Relaxed structures from a DFT study of Li on Si's site in SiO2 (P3221)

They can include metastable forms and reference structures, such as a clean host or a free molecule. Learned potentials proposed many of the starting structures, and made any amorphous part.

A periodic cell (1 Li, 48 O and 23 Si atoms, charge +3), relaxed in DD-RSH-CAM:
72
Lattice="-4.9196 -8.521 0 -9.8392 0 0 0 0 -10.8317" pbc="T T T"
Si -8.58 -6.294 -10.72
O -9.657 -2.187 -10.417
O -7.177 -2.928 -10.225
O -12.206 -5.985 -10.135
Si -8.666 -3.342 -9.991
O -4.85 -1.778 -10.02
O -7.28 -5.923 -9.911
O -9.757 -6.762 -9.779
O -4.822 -6.66 -9.835
O -2.333 -2.456 -9.727
Si -11.149 -6.444 -9.072
Si -3.718 -2.215 -8.991
Si -6.099 -6.439 -8.94
O -9.011 -3.891 -8.565
O -11.452 -7.923 -8.384
O -6.569 -7.823 -8.32
O -4.126 -3.531 -8.217
O -10.989 -5.391 -7.908
O -3.588 -1.007 -7.917
O -5.821 -5.419 -7.752
O -12.549 -7.965 -7.511
Si -9.951 -4.318 -7.333
Li -10.037 -8.514 -7.196
Si -7.455 -8.519 -7.221
Si -5.031 -4.207 -7.103
O -7.599 -0.647 -7.014
O -10.752 -3.111 -6.688
O -8.496 -7.504 -6.515
O -6.08 -3.155 -6.512
O -9.031 -4.977 -6.221
O -1.643 -0.698 -6.13
O -6.555 -0.624 -6.077
O -4.08 -4.627 -5.878
Si -11.015 -2.081 -5.506
Si -8.628 -6.294 -5.444
Si -6.228 -2.086 -5.361
O -7.249 -6.053 -4.699
O -4.831 -1.751 -4.671
O -9.726 -1.864 -4.627
O -2.351 -2.586 -4.523
O -9.769 -6.732 -4.424
Si -3.744 -5.171 -4.447
O -7.273 -2.529 -4.279
O -12.094 -5.583 -4.208
O -4.733 -6.328 -4.025
Si -3.658 -2.217 -3.722
Si -10.998 -6.49 -3.456
Si -6.252 -6.379 -3.513
Si -8.653 -2.249 -3.536
O -4.122 -3.858 -3.294
O -11.581 -7.868 -2.95
O -6.618 -7.785 -2.884
O -9.08 -3.58 -2.747
O -3.452 -1.168 -2.547
O -8.506 -1.098 -2.463
O -6.263 -5.197 -2.413
O -10.53 -5.665 -2.158
Si -5.094 -4.248 -1.917
Si -12.498 -8.514 -1.808
Si -7.522 -8.517 -1.804
Si -10.019 -4.261 -1.687
O -5.615 -2.848 -1.448
O -13.409 -7.393 -1.158
O -11.193 -3.322 -1.184
O -8.368 -7.339 -1.066
O -4.152 -4.919 -0.852
O -1.708 -0.732 -0.719
O -6.675 -0.65 -0.662
O -9.044 -4.653 -0.313
Si -6.084 -2.022 -0.15
Si -3.734 -6.258 -0.072
Si -1.34 -2.135 -0.087

A periodic cell (1 Li, 48 O and 23 Si atoms, charge +2, net moment 1 μB), relaxed in DD-RSH-CAM:
72
Lattice="-4.9196 -8.521 0 -9.8392 0 0 0 0 -10.8317" pbc="T T T"
Si -8.526 -6.256 -10.775
O -9.616 -2.178 -10.372
O -7.135 -2.944 -10.197
O -12.23 -5.935 -10.102
O -4.804 -1.798 -10.063
Si -8.631 -3.349 -9.978
O -9.755 -6.701 -9.911
O -7.269 -5.898 -9.9
O -4.851 -6.645 -9.823
O -2.304 -2.446 -9.723
Si -11.114 -6.455 -9.124
Si -3.702 -2.214 -8.99
Si -6.106 -6.408 -8.898
O -11.325 -7.999 -8.607
O -8.998 -3.938 -8.574
O -6.605 -7.777 -8.267
O -4.102 -3.535 -8.223
O -10.928 -5.469 -7.899
O -3.596 -1 -7.944
O -13.637 -8.134 -7.752
O -5.82 -5.369 -7.731
Si -9.93 -4.358 -7.324
Si -2.583 -0.006 -7.202
Li -10.305 -8.468 -7.054
Si -5.023 -4.149 -7.071
O -8.843 -0.597 -7.143
O -10.744 -3.146 -6.701
O -8.522 -7.509 -6.488
O -6.013 -3.09 -6.465
O -9.017 -4.984 -6.188
O -1.691 -0.748 -6.13
O -4.028 -4.633 -5.884
O -6.524 -0.541 -5.911
Si -10.966 -2.101 -5.51
Si -8.598 -6.307 -5.421
Si -6.176 -1.915 -5.35
O -7.182 -6.091 -4.734
O -9.638 -1.861 -4.697
O -4.716 -1.831 -4.622
Si -3.69 -5.182 -4.46
O -2.224 -2.628 -4.451
O -9.675 -6.708 -4.327
O -12.036 -5.604 -4.237
O -7.16 -2.546 -4.229
O -4.673 -6.343 -4.032
Si -3.561 -2.254 -3.693
Si -8.564 -2.232 -3.59
Si -6.196 -6.405 -3.539
Si -10.958 -6.484 -3.435
O -4.039 -3.904 -3.263
O -11.54 -7.838 -2.881
O -6.544 -7.816 -2.905
O -9.059 -3.551 -2.794
O -3.348 -1.214 -2.495
O -8.493 -1.078 -2.494
O -6.229 -5.227 -2.435
O -10.526 -5.615 -2.143
Si -5.064 -4.272 -1.936
Si -7.566 0 -1.796
Si -2.523 -0.002 -1.802
Si -9.98 -4.21 -1.716
O -5.604 -2.881 -1.458
O -11.14 -3.271 -1.178
O -13.398 -7.419 -1.104
O -8.282 -7.309 -1.109
O -4.15 -4.938 -0.846
O -6.673 -0.689 -0.662
O -1.633 -0.687 -0.676
O -8.982 -4.611 -0.357
Si -6.057 -2.051 -0.159
Si -1.294 -2.107 -0.06
Si -3.741 -6.262 -0.044

A periodic cell (1 Li, 48 O and 23 Si atoms, charge -1), relaxed in DD-RSH-CAM:
72
Lattice="-4.9196 -8.521 0 -9.8392 0 0 0 0 -10.8317" pbc="T T T"
Si -6.131 -2.177 -10.767
Si -13.424 -6.395 -10.715
Si -8.707 -6.367 -10.735
O -4.783 -1.821 -9.993
O -9.662 -1.747 -10.02
O -4.932 -6.573 -9.92
O -7.404 -5.993 -9.916
O -2.279 -2.556 -9.893
O -7.29 -2.587 -9.777
O -9.779 -6.944 -9.682
O -12.239 -6.509 -9.644
Si -6.172 -6.345 -8.973
Si -3.584 -2.245 -9.039
Si -8.657 -2.409 -8.926
Si -11.024 -6.87 -8.661
O -9.28 -3.886 -8.586
O -3.917 -3.592 -8.254
O -6.466 -7.72 -8.238
O -3.357 -1.044 -8.013
O -11.155 -8.408 -7.92
O -5.953 -5.16 -7.93
O -10.796 -5.729 -7.595
O -8.536 -1.638 -7.61
Si -7.374 -8.52 -7.22
Si -9.932 -4.425 -7.236
Si -5.012 -4.096 -7.203
Li -8.211 -0.005 -7.209
O -13.454 -6.886 -6.836
O -5.874 -2.791 -6.841
O -10.872 -3.357 -6.512
O -6.259 -0.117 -6.514
O -8.276 -7.475 -6.427
O -8.838 -4.927 -6.183
O -1.546 -0.799 -6.203
O -4.361 -4.639 -5.856
Si -6.098 -1.652 -5.773
Si -3.739 -6.117 -5.519
Si -11.085 -2.172 -5.469
Si -8.506 -6.275 -5.4
O -7.309 -2.012 -4.785
O -4.847 -1.577 -4.76
O -12.213 -5.943 -4.665
O -7.202 -5.965 -4.543
O -2.473 -2.523 -4.518
O -9.84 -1.942 -4.529
O -4.747 -6.779 -4.427
O -9.704 -6.703 -4.447
Si -11.053 -6.346 -3.674
Si -3.78 -2.155 -3.703
Si -8.501 -2.126 -3.721
Si -6.047 -6.504 -3.581
O -6.583 -7.831 -2.887
O -4.213 -3.468 -2.901
O -11.414 -7.614 -2.765
O -8.659 -3.484 -2.846
O -10.738 -5.088 -2.746
O -8.322 -0.944 -2.672
O -3.512 -1.041 -2.586
O -5.744 -5.469 -2.406
Si -9.768 -4.174 -1.884
Si -7.39 0 -1.803
Si -2.595 0 -1.803
Si -4.843 -4.348 -1.727
O -10.668 -3.053 -1.204
O -8.43 -7.481 -1.017
O -13.24 -7.575 -0.932
O -5.813 -3.43 -0.87
O -3.736 -5.036 -0.761
O -6.496 -0.907 -0.84
O -9.144 -5.058 -0.711
O -1.664 -0.692 -0.719
Si -10.966 -2.018 -0.028

A periodic cell (1 Li, 48 O and 23 Si atoms, charge -2, net moment 1 μB), relaxed in DD-RSH-CAM:
72
Lattice="-4.9196 -8.521 0 -9.8392 0 0 0 0 -10.8317" pbc="T T T"
Si -8.49 -6.278 -10.803
Si -3.638 -6.3 -10.828
Si -6.148 -2.049 -10.773
O -9.594 -1.947 -10.214
O -12.051 -6.097 -10.143
O -7.127 -5.963 -10.056
O -4.74 -1.759 -10.082
O -2.279 -2.531 -9.818
O -9.566 -6.73 -9.721
O -4.699 -6.653 -9.719
O -7.2 -2.545 -9.711
Si -10.992 -6.547 -9.046
Si -8.632 -2.353 -8.964
Si -3.63 -2.214 -9.034
Si -6.047 -6.378 -8.93
O -11.494 -8.026 -8.567
O -9.122 -3.85 -8.523
O -6.528 -7.736 -8.274
O -4.069 -3.521 -8.255
O -3.401 -1.028 -8.007
O -5.946 -5.208 -7.863
O -10.899 -5.531 -7.839
O -8.716 -1.406 -7.782
Si -9.946 -4.372 -7.273
Si -7.407 -8.52 -7.216
Si -5.06 -4.092 -7.12
Li -7.832 -0.042 -7.042
O -13.624 -7.01 -6.785
O -10.851 -3.27 -6.56
O -5.997 -2.932 -6.593
O -8.348 -7.482 -6.471
O -8.997 -5.002 -6.155
O -1.614 -0.765 -6.141
O -4.23 -4.65 -5.882
O -6.531 -0.42 -5.827
Si -3.715 -6.158 -5.525
Si -10.941 -2.109 -5.47
Si -8.555 -6.329 -5.402
Si -6.093 -1.819 -5.41
O -12.125 -6 -4.765
O -9.557 -1.867 -4.742
O -4.613 -1.821 -4.737
O -7.191 -6.031 -4.642
O -9.648 -6.775 -4.345
O -4.674 -6.651 -4.296
O -7.055 -2.503 -4.269
O -2.154 -2.527 -4.333
Si -11.081 -6.51 -3.701
Si -3.567 -2.24 -3.651
Si -6.06 -6.438 -3.597
Si -8.479 -2.253 -3.642
O -11.531 -7.793 -2.868
O -6.501 -7.787 -2.868
O -8.973 -3.583 -2.9
O -4.043 -3.535 -2.853
O -10.858 -5.358 -2.602
O -3.413 -1.062 -2.566
O -5.95 -5.296 -2.482
O -8.435 -1.091 -2.538
Si -9.939 -4.303 -1.865
Si -4.993 -4.23 -1.794
Si -7.525 -0.017 -1.808
Si -2.5 -0.008 -1.808
O -10.916 -3.257 -1.168
O -13.378 -7.477 -1.064
O -5.915 -3.173 -1.053
O -8.31 -7.463 -1.029
O -9.028 -5.007 -0.758
O -4.054 -4.953 -0.725
O -1.587 -0.753 -0.744
O -6.614 -0.725 -0.704
Si -11.001 -2.121 -0.049

A periodic cell (1 Li, 48 O and 23 Si atoms, charge -3), relaxed in DD-RSH-CAM:
72
Lattice="-4.9196 -8.521 0 -9.8392 0 0 0 0 -10.8317" pbc="T T T"
Si -13.397 -6.265 -10.808
Si -8.503 -6.294 -10.785
Si -6.168 -2.032 -10.736
O -11.969 -5.984 -10.199
O -9.603 -1.898 -10.166
O -7.107 -5.982 -10.078
O -4.734 -1.759 -10.09
O -2.287 -2.521 -9.823
O -9.552 -6.747 -9.719
O -4.657 -6.578 -9.711
O -7.218 -2.528 -9.675
Si -11.042 -6.719 -9.055
Si -3.633 -2.196 -9.035
Si -6.023 -6.359 -8.945
Si -8.647 -2.339 -8.91
O -11.544 -8.107 -8.7
O -9.155 -3.853 -8.543
O -6.497 -7.718 -8.274
O -4.075 -3.494 -8.243
O -3.368 -1.015 -8.015
O -10.909 -5.604 -7.872
O -5.962 -5.18 -7.875
O -8.75 -1.452 -7.683
Si -9.988 -4.442 -7.323
Li -7.705 0 -7.222
Si -2.446 0 -7.222
Si -5.068 -4.079 -7.119
O -13.67 -7.067 -6.762
O -10.882 -3.34 -6.568
O -5.99 -2.917 -6.569
O -8.286 -7.503 -6.429
O -8.997 -5.026 -6.197
O -1.58 -0.804 -6.169
O -4.236 -4.668 -5.898
O -6.624 -0.414 -5.743
Si -3.727 -6.183 -5.533
Si -10.943 -2.162 -5.497
Si -8.552 -6.325 -5.407
Si -6.123 -1.802 -5.388
O -12.137 -5.998 -4.769
O -9.576 -1.944 -4.733
O -4.633 -1.776 -4.724
O -7.205 -6.001 -4.618
O -9.652 -6.763 -4.352
O -2.187 -2.539 -4.364
O -4.683 -6.625 -4.278
O -7.049 -2.536 -4.242
Si -11.086 -6.49 -3.707
Si -3.582 -2.226 -3.657
Si -6.068 -6.417 -3.583
Si -8.477 -2.255 -3.635
O -6.496 -7.779 -2.869
O -8.938 -3.57 -2.851
O -11.526 -7.756 -2.846
O -4.098 -3.498 -2.849
O -10.856 -5.312 -2.633
O -3.385 -1.06 -2.571
O -8.449 -1.047 -2.579
O -5.963 -5.287 -2.461
Si -9.928 -4.299 -1.845
Si -5.008 -4.221 -1.766
Si -7.531 0.001 -1.806
Si -2.49 0.001 -1.806
O -10.884 -3.232 -1.152
O -13.367 -7.47 -1.035
O -8.303 -7.457 -1.042
O -5.935 -3.206 -0.981
O -9.022 -5.023 -0.76
O -4.022 -4.949 -0.757
O -6.612 -0.766 -0.762
O -1.581 -0.743 -0.739
Si -10.99 -2.104 -0.028

A periodic cell (1 Li, 48 O and 23 Si atoms, charge -2, net moment 1 μB), relaxed in DD-RSH-CAM:
72
Lattice="-4.9196 -8.521 0 -9.8392 0 0 0 0 -10.8317" pbc="T T T"
Si -13.407 -6.278 -10.811
Si -8.499 -6.291 -10.81
Si -6.117 -2.022 -10.803
O -11.97 -5.979 -10.228
O -9.627 -1.867 -10.155
O -7.108 -5.998 -10.087
O -4.714 -1.754 -10.11
O -2.276 -2.523 -9.791
O -9.548 -6.746 -9.74
O -4.653 -6.608 -9.701
O -7.184 -2.526 -9.729
Si -11.036 -6.692 -9.091
Si -8.606 -2.383 -9.054
Si -6.028 -6.381 -8.951
Si -3.64 -2.199 -9.023
O -11.546 -8.071 -8.693
O -9.065 -3.745 -8.388
O -6.496 -7.743 -8.271
O -4.108 -3.497 -8.251
O -3.388 -1.023 -7.997
O -10.882 -5.543 -7.937
O -5.978 -5.203 -7.881
O -8.686 -1.301 -7.823
Si -9.999 -4.428 -7.268
Si -2.467 0.001 -7.212
Li -12.437 -8.353 -7.145
Si -5.084 -4.103 -7.123
O -13.647 -7.09 -6.739
O -10.888 -3.298 -6.567
O -6.026 -2.952 -6.568
O -8.307 -7.496 -6.433
O -1.582 -0.797 -6.159
O -9.034 -5.03 -6.149
O -4.242 -4.681 -5.907
O -6.621 -0.472 -5.742
Si -3.727 -6.184 -5.518
Si -10.959 -2.147 -5.459
Si -8.559 -6.338 -5.383
Si -6.105 -1.85 -5.365
O -12.127 -5.982 -4.774
O -9.539 -1.952 -4.779
O -4.608 -1.815 -4.737
O -7.202 -6.01 -4.622
O -9.655 -6.776 -4.326
O -4.679 -6.637 -4.27
O -2.163 -2.535 -4.312
O -7.032 -2.561 -4.213
Si -11.092 -6.481 -3.695
Si -6.073 -6.443 -3.584
Si -8.472 -2.261 -3.637
Si -3.583 -2.253 -3.636
O -11.552 -7.754 -2.862
O -6.512 -7.819 -2.9
O -8.958 -3.571 -2.863
O -4.089 -3.549 -2.869
O -10.864 -5.314 -2.61
O -8.464 -1.055 -2.58
O -3.416 -1.092 -2.54
O -5.972 -5.328 -2.446
Si -12.466 -8.517 -1.821
Si -9.932 -4.294 -1.842
Si -5.007 -4.254 -1.783
Si -2.516 -0.002 -1.82
O -8.323 -7.433 -1.087
O -10.877 -3.214 -1.143
O -13.387 -7.486 -1.033
O -5.924 -3.201 -1.028
O -6.61 -0.753 -0.778
O -9.02 -4.986 -0.734
O -4.039 -4.957 -0.742
O -1.613 -0.722 -0.721
Si -11.032 -2.089 -0.036

A periodic cell (48 O and 24 Si atoms), relaxed in DD-RSH-CAM:
72
Lattice="-4.9196 -8.521 0 -9.8392 0 0 0 0 -10.8317" pbc="T T T"
Si -13.476 -6.326 -10.828
Si -8.562 -6.315 -10.829
Si -6.098 -2.087 -10.822
Si -11.001 -2.041 -10.831
O -7.168 -6.076 -10.104
O -12.084 -6.041 -10.113
O -9.591 -1.806 -10.138
O -4.687 -1.827 -10.141
O -9.631 -6.773 -9.743
O -4.703 -6.766 -9.729
O -7.143 -2.521 -9.702
O -2.214 -2.483 -9.722
Si -11.024 -6.509 -9.019
Si -6.092 -6.5 -9.006
Si -8.553 -2.257 -9.02
Si -3.624 -2.236 -9.029
O -11.507 -7.859 -8.33
O -6.543 -7.828 -8.257
O -9.047 -3.592 -8.308
O -4.075 -3.571 -8.297
O -3.509 -1.063 -7.963
O -10.876 -5.38 -7.907
O -5.946 -5.327 -7.941
O -8.428 -1.114 -7.92
Si -9.967 -4.279 -7.206
Si -5.008 -4.272 -7.211
Si -7.501 -0.028 -7.223
Si -2.593 -0.005 -7.212
O -13.339 -7.467 -6.507
O -8.454 -7.441 -6.525
O -10.901 -3.193 -6.515
O -5.922 -3.199 -6.482
O -9.05 -4.956 -6.094
O -4.098 -4.987 -6.123
O -6.578 -0.717 -6.126
O -1.714 -0.723 -6.094
Si -13.472 -6.327 -5.405
Si -8.567 -6.309 -5.411
Si -6.098 -2.051 -5.407
Si -1.211 -2.057 -5.407
O -12.071 -6.078 -4.697
O -7.15 -6.075 -4.73
O -9.645 -1.8 -4.712
O -4.713 -1.749 -4.672
O -9.607 -6.758 -4.291
O -4.695 -6.773 -4.308
O -7.175 -2.511 -4.328
O -2.258 -2.527 -4.299
Si -11.012 -6.513 -3.591
Si -6.106 -6.527 -3.618
Si -8.575 -2.251 -3.624
Si -3.655 -2.247 -3.591
O -11.482 -7.854 -2.88
O -6.587 -7.872 -2.92
O -9.047 -3.589 -2.907
O -4.162 -3.591 -2.914
O -10.889 -5.363 -2.495
O -5.982 -5.389 -2.512
O -8.426 -1.101 -2.533
O -3.493 -1.129 -2.468
Si -9.962 -4.276 -1.798
Si -5.056 -4.306 -1.808
Si -7.494 -0.042 -1.801
Si -2.572 -0.024 -1.796
O -13.329 -7.491 -1.07
O -8.414 -7.447 -1.108
O -10.884 -3.182 -1.105
O -5.982 -3.246 -1.072
O -9.04 -4.967 -0.697
O -4.109 -5 -0.733
O -6.581 -0.759 -0.713
O -1.636 -0.691 -0.693

A periodic cell (1 Li, 48 O and 23 Si atoms, charge +2, net moment 1 μB), relaxed in HSE06:
72
Lattice="-4.9196 -8.521 0 -9.8392 0 0 0 0 -10.8317" pbc="T T T"
Si -8.549 -6.266 -10.754
O -9.57 -2.111 -10.363
O -12.153 -5.899 -10.163
O -7.093 -2.93 -10.125
O -4.731 -1.764 -10.132
O -7.217 -5.908 -9.958
Si -8.619 -3.328 -9.949
O -9.708 -6.749 -9.798
O -4.767 -6.679 -9.756
O -2.242 -2.453 -9.651
Si -11.149 -6.533 -9.082
Si -3.697 -2.241 -8.992
Si -6.098 -6.45 -8.908
O -11.517 -8.018 -8.56
O -8.997 -3.934 -8.543
O -6.593 -7.866 -8.321
O -4.161 -3.607 -8.302
O -10.979 -5.491 -7.855
O -3.64 -1.063 -7.873
O -13.279 -8.08 -7.846
O -5.886 -5.433 -7.683
Si -9.984 -4.352 -7.308
O -8.549 -0.555 -7.281
Si -2.61 -0.01 -7.201
Li -10.382 -8.446 -7.098
Si -5.068 -4.17 -7.09
O -10.809 -3.092 -6.74
O -8.566 -7.457 -6.553
O -6.061 -3.073 -6.508
O -9.067 -4.918 -6.114
O -1.68 -0.669 -6.075
O -4.036 -4.627 -5.9
O -6.587 -0.517 -5.875
Si -10.954 -2.065 -5.501
Si -8.592 -6.281 -5.424
Si -6.174 -1.913 -5.348
O -7.126 -6.084 -4.798
O -9.56 -1.833 -4.766
O -4.662 -1.809 -4.695
Si -3.677 -5.211 -4.482
O -2.165 -2.617 -4.385
O -9.609 -6.745 -4.27
O -11.992 -5.614 -4.307
O -7.104 -2.579 -4.178
O -4.63 -6.415 -4.041
Si -3.558 -2.259 -3.685
Si -6.179 -6.445 -3.56
Si -8.551 -2.262 -3.589
Si -10.952 -6.516 -3.437
O -4.048 -3.92 -3.263
O -11.561 -7.899 -2.934
O -6.57 -7.873 -2.948
O -9.09 -3.617 -2.849
O -6.245 -5.274 -2.427
O -3.414 -1.24 -2.44
O -8.542 -1.122 -2.448
O -10.61 -5.638 -2.103
Si -5.108 -4.262 -1.926
Si -12.524 -8.515 -1.798
Si -7.486 -8.52 -1.794
Si -10.019 -4.218 -1.713
O -5.699 -2.852 -1.502
O -13.443 -7.355 -1.169
O -11.157 -3.22 -1.188
O -8.353 -7.286 -1.149
O -4.196 -4.857 -0.768
O -6.701 -0.626 -0.616
O -1.655 -0.628 -0.624
O -9 -4.602 -0.342
Si -6.056 -2.011 -0.155
Si -3.713 -6.221 -0.04
Si -1.276 -2.068 -0.034

A periodic cell (1 Li, 48 O and 23 Si atoms, charge +1), relaxed in HSE06:
72
Lattice="-4.9196 -8.521 0 -9.8392 0 0 0 0 -10.8317" pbc="T T T"
Si -10.885 -2.013 -10.719
Si -8.874 -6.563 -10.565
O -5.085 -6.407 -10.309
O -4.59 -1.783 -10.133
O -12.372 -5.834 -9.905
O -9.557 -1.629 -9.813
O -2.128 -2.652 -9.708
O -7.07 -2.589 -9.734
O -10.14 -7.054 -9.634
O -7.631 -6.365 -9.57
Si -6.115 -6.304 -9.093
Si -3.475 -2.103 -9.02
Si -8.435 -2.432 -8.944
Si -11.403 -6.458 -8.794
O -9.078 -3.816 -8.456
O -5.852 -4.991 -8.22
O -3.082 -0.758 -8.231
O -5.944 -7.587 -8.088
O -12.602 -7.357 -7.967
O -4.008 -3.166 -7.958
O -10.881 -5.495 -7.642
O -8.147 -1.601 -7.492
Li -14.151 -8.513 -7.381
Si -7.106 -8.394 -7.257
Si -4.9 -4.231 -7.175
Si -9.852 -4.366 -7.149
O -6.774 -1.408 -7.102
O -12.632 -7.58 -6.535
O -8.153 -7.49 -6.458
O -3.894 -5.232 -6.434
O -10.697 -3.223 -6.418
O -1.148 -0.678 -6.287
O -8.794 -4.969 -6.111
O -5.817 -3.58 -6.038
Si -6.384 -2.141 -5.623
Si -13.179 -6.363 -5.482
Si -8.327 -6.311 -5.369
Si -1.26 -2.052 -5.41
O -2.786 -2.186 -4.972
O -5.22 -1.354 -4.811
O -6.886 -6.068 -4.729
O -11.889 -5.929 -4.651
O -7.672 -2.293 -4.703
O -4.464 -6.942 -4.457
O -9.401 -6.738 -4.251
O -10.165 -1.984 -4.113
Si -3.958 -1.891 -3.913
Si -5.835 -6.57 -3.627
Si -10.828 -6.47 -3.556
Si -8.706 -2.254 -3.475
O -4.315 -3.301 -3.232
O -11.334 -7.85 -2.905
O -6.435 -7.801 -2.786
O -8.687 -3.675 -2.692
O -3.498 -0.913 -2.719
O -5.655 -5.388 -2.566
O -8.363 -1.051 -2.467
O -10.735 -5.313 -2.445
Si -4.905 -4.105 -1.981
Si -12.319 -8.475 -1.793
Si -7.478 -8.513 -1.775
Si -9.757 -4.316 -1.65
O -13.192 -7.284 -1.161
O -5.91 -3.157 -1.153
O -3.761 -4.657 -0.982
O -10.556 -3.077 -1.029
O -8.498 -7.565 -0.943
O -6.545 -0.656 -0.62
O -1.673 -0.738 -0.64
O -9.127 -5.123 -0.414
Si -3.676 -6.055 -0.183
Si -6.015 -2.04 0

A periodic cell (1 Li, 48 O and 23 Si atoms, net moment 1 μB), relaxed in HSE06:
72
Lattice="-4.9196 -8.521 0 -9.8392 0 0 0 0 -10.8317" pbc="T T T"
Si -6.044 -1.938 -10.78
Si -8.717 -6.57 -10.669
Si -10.907 -2.051 -10.714
O -12.062 -5.68 -10.152
O -4.795 -6.374 -10.111
O -4.639 -1.667 -10.049
O -7.398 -6.473 -9.765
O -9.604 -1.651 -9.788
O -9.93 -7.02 -9.719
O -2.205 -2.626 -9.731
O -7.095 -2.534 -9.716
Si -5.986 -6.362 -9.061
Si -11.29 -6.51 -8.969
Si -3.515 -2.08 -8.972
Si -8.455 -2.415 -8.914
O -9.039 -3.837 -8.46
O -12.281 -7.61 -8.413
O -5.871 -7.672 -8.083
O -5.892 -5.057 -8.137
O -3.072 -0.782 -8.134
O -4.05 -3.207 -7.973
O -10.87 -5.515 -7.761
Li -13.791 -8.262 -7.69
O -8.175 -1.59 -7.468
Si -7.075 -8.372 -7.216
Si -9.919 -4.367 -7.204
Si -4.905 -4.273 -7.133
O -6.785 -1.435 -7.107
O -8.068 -7.301 -6.561
O -10.767 -3.16 -6.559
O -3.907 -5.256 -6.368
O -13.106 -7.791 -6.064
O -8.926 -4.894 -6.053
O -1.329 -0.645 -6.093
O -5.832 -3.583 -6.028
Si -6.397 -2.136 -5.636
Si -8.361 -6.238 -5.386
Si -1.326 -2.109 -5.412
Si -13.275 -6.369 -5.316
O -2.812 -2.424 -4.906
O -5.201 -1.382 -4.823
O -11.885 -5.874 -4.651
O -7.669 -2.277 -4.701
O -6.986 -5.934 -4.624
O -9.433 -6.815 -4.333
O -4.515 -6.617 -4.13
O -10.188 -2.086 -4.144
Si -4.009 -2.035 -3.911
Si -10.825 -6.473 -3.595
Si -5.983 -6.461 -3.484
Si -8.72 -2.228 -3.501
O -4.529 -3.421 -3.272
O -11.353 -7.842 -2.934
O -6.517 -7.849 -2.87
O -8.654 -3.618 -2.678
O -3.491 -1.1 -2.699
O -10.629 -5.353 -2.452
O -8.416 -0.995 -2.51
O -5.959 -5.383 -2.288
Si -5.043 -4.114 -1.917
Si -12.357 -8.434 -1.824
Si -2.572 -0.086 -1.831
Si -9.685 -4.329 -1.652
O -13.216 -7.228 -1.211
O -8.491 -7.609 -1.055
O -5.906 -3.049 -1.094
O -3.815 -4.63 -1.018
O -10.547 -3.166 -0.967
O -1.645 -0.788 -0.702
O -6.599 -0.596 -0.627
O -8.907 -5.11 -0.491
Si -3.527 -5.988 -0.193

A periodic cell (1 Li, 48 O and 23 Si atoms, charge -2, net moment 1 μB), relaxed in HSE06:
72
Lattice="-4.9196 -8.521 0 -9.8392 0 0 0 0 -10.8317" pbc="T T T"
Si -13.412 -6.285 -10.793
Si -8.517 -6.253 -10.788
Si -6.133 -2.037 -10.747
O -9.515 -1.893 -10.269
O -11.966 -6.178 -10.11
O -7.076 -5.956 -10.137
O -4.661 -1.79 -10.135
O -2.186 -2.552 -9.761
O -4.648 -6.668 -9.677
O -9.503 -6.772 -9.641
O -7.145 -2.546 -9.624
Si -6.053 -6.414 -8.959
Si -3.593 -2.268 -9.031
Si -10.968 -6.719 -8.927
Si -8.636 -2.361 -8.949
O -9.164 -3.884 -8.567
O -11.394 -8.183 -8.429
O -6.568 -7.808 -8.357
O -4.047 -3.631 -8.313
O -3.447 -1.111 -7.928
O -10.922 -5.601 -7.76
O -6.012 -5.257 -7.839
O -8.811 -1.456 -7.719
Si -9.991 -4.377 -7.277
Si -7.451 -8.517 -7.227
Li -7.917 -0.007 -7.201
Si -5.064 -4.14 -7.15
O -13.693 -7.028 -6.769
O -5.984 -2.903 -6.682
O -10.931 -3.25 -6.593
O -8.384 -7.412 -6.528
O -8.991 -4.901 -6.106
O -1.64 -0.693 -6.093
O -6.489 -0.342 -6.022
O -4.257 -4.635 -5.847
Si -3.713 -6.162 -5.505
Si -10.963 -2.083 -5.481
Si -6.045 -1.783 -5.511
Si -8.525 -6.271 -5.409
O -12.072 -5.989 -4.806
O -9.548 -1.831 -4.778
O -4.578 -1.727 -4.797
O -7.115 -5.998 -4.682
O -9.587 -6.759 -4.303
O -2.145 -2.526 -4.295
O -7.033 -2.366 -4.329
O -4.605 -6.676 -4.21
Si -11.056 -6.503 -3.689
Si -8.483 -2.241 -3.659
Si -3.593 -2.241 -3.65
Si -6.045 -6.475 -3.573
O -8.941 -3.635 -2.968
O -11.524 -7.853 -2.934
O -6.546 -7.862 -2.922
O -4.126 -3.576 -2.922
O -10.895 -5.367 -2.544
O -8.463 -1.122 -2.49
O -3.494 -1.104 -2.497
O -5.973 -5.373 -2.391
Si -9.942 -4.269 -1.866
Si -7.487 -8.517 -1.796
Si -5.01 -4.249 -1.758
Si -7.529 -0.009 -1.8
O -10.918 -3.145 -1.251
O -13.392 -7.417 -1.117
O -8.405 -7.395 -1.102
O -5.974 -3.167 -1.066
O -9.057 -4.925 -0.691
O -4.003 -4.891 -0.664
O -6.609 -0.681 -0.659
O -1.643 -0.663 -0.663
Si -10.971 -2.062 -0.048
